Relaxed structures: SrOsFeO6

In SrOsFeO6, every O atom was replaced by S or Se. Each began in the structure of SrOsFeO6, and the atoms and the lattice relaxed within its symmetry.

SrOsFeS6 (P-31m), relaxed in PBEsol (VASP):
{"group": "P-31m", "cell": {"a": 6.206, "c": 10.195}, "sites": [["Fe", "2c", "1/3", "2/3", 0], ["Os", "2d", "1/3", "2/3", 0.5], ["S", "6k", 0, 0.3652, 0.6216], ["S", "6k", 0, 0.4905, 0.1285], ["Sr", "2e", 0, 0, 0.1971]]}
